Relaxed structures: TlO4Cl

In TlO4Cl, every Cl atom was replaced by F or I. Each began in the structure of TlO4Cl, and the atoms and the lattice relaxed within its symmetry.

TlO4Cl (F-43m), unstable to distortion according to a learned potential, relaxed in r2SCAN (GPAW):
{"group": "F-43m", "cell": {"a": 7.58}, "sites": [["Cl", "4a", 0, 0, 0], ["O", "16e", 0.1112, 0.1112, 0.1112], ["Tl", "4b", 0, 0, 0.5]]}

TlO4F (F-43m), unstable to distortion according to a learned potential, relaxed in r2SCAN (GPAW):
{"group": "F-43m", "cell": {"a": 7.276}, "sites": [["F", "4a", 0, 0, 0], ["O", "16e", 0.1575, 0.1575, 0.8425], ["Tl", "4b", 0, 0, 0.5]]}

TlO4I (F-43m), unstable to distortion according to a learned potential, relaxed in r2SCAN (GPAW):
{"group": "F-43m", "cell": {"a": 8.209}, "sites": [["I", "4a", 0, 0, 0], ["O", "16e", 0.1274, 0.1274, 0.1274], ["Tl", "4b", 0, 0, 0.5]]}
